Ta3TiCN3 (P4mm)

This crystal was derived from Hf3TiCN3 (P4mm; itself made from HfN by substitution) by replacing Hf by Ta.

Structure relaxed by r2SCAN in our DFT code. Also run on that structure: the hybrid HSE06 (our DFT code). Relaxed separately: PBEsol (our DFT code).

Computing times, on virtual CPUs of a shared Intel Xeon server
Method | k-points | One run
r2SCAN (our DFT code) | 11×11×4 | 73 s on 1 CPU
r2SCAN (GPAW) | 11×11×4 | not given
PBEsol (our DFT code) | 11×11×4 | 38 s on 1 CPU
r2SCAN+SOC (our DFT code) | 11×11×4 | 3.6 min on 1 CPU
HSE06 (our DFT code) | 9×9×3 | 1.9 min on 2 CPUs
PBEsol+DMFT (w2dynamics) | 16×16×6 | not given
One run is the wall time to compute the 8-atom cell from scratch, at fixed geometry with those k-points, plus any analysis of its bands, orbitals and charges, which differs between methods. DMFT's k-points and times are for primitive cells, which can have fewer atoms, and one run covers its bands and all the iterations of its loop.

A machine-learned potential finds that this structure, once disturbed, distorts and gains at least 16 meV per atom. The formation energy's elemental references include diamond-cubic C. HSE06 tends to make a metal's bands too wide and its moments too large, so a GGA is often nearer to measurement. The density of states is a broadened average over interpolated bands, and can be 20% or more from the value at the Fermi level itself.

data_Ta3TiCN3
_symmetry_space_group_name_H-M 'P4mm'
_symmetry_Int_Tables_number 99
_cell_length_a 3.096
_cell_length_b 3.096
_cell_length_c 8.773
_cell_angle_alpha 90
_cell_angle_beta 90
_cell_angle_gamma 90
loop_
_atom_site_label
_atom_site_fract_x
_atom_site_fract_y
_atom_site_fract_z
C1 0 0 0.2469
N1 0 0 0.7542
N2 0.5 0.5 0.5013
N3 0.5 0.5 0.9991
Ti1 0 0 0.0028
Ta1 0.5 0.5 0.7578
Ta2 0 0 0.4952
Ta3 0.5 0.5 0.2428

Formation energy (eV/atom): r2SCAN gives −1.160, PBEsol gives −1.178
Volume per atom (Å³): r2SCAN gives 10.51, PBEsol gives 10.34
Bulk modulus (GPa): PBEsol gives 336
Density of states at E_F (states/eV per atom): r2SCAN gives 0.39, HSE06 gives 0.32, PBEsol gives 0.39

It has no band gap in r2SCAN, and the states at the Fermi level are mainly Ta d and Ti d. It has none in HSE06 either. Dynamical mean-field theory (PBEsol+DMFT in w2dynamics; U = 4.6 eV and J = 0.57 eV on Ti d; a static U of 6 eV on N p) describes the paramagnet at 600 K. Such results depend on U and J, and some true Mott insulators stay metals. The paramagnet is a Fermi liquid. It has a mass enhancement of 1.1 and no large unscreened d moment.

At 0 K, PBEsol finds no imaginary vibration at the zone centre, though the machine-learned potential PET-OMAD-S finds it unstable, with imaginary vibration in a supercell of 32 atoms (down to 96i cm⁻¹).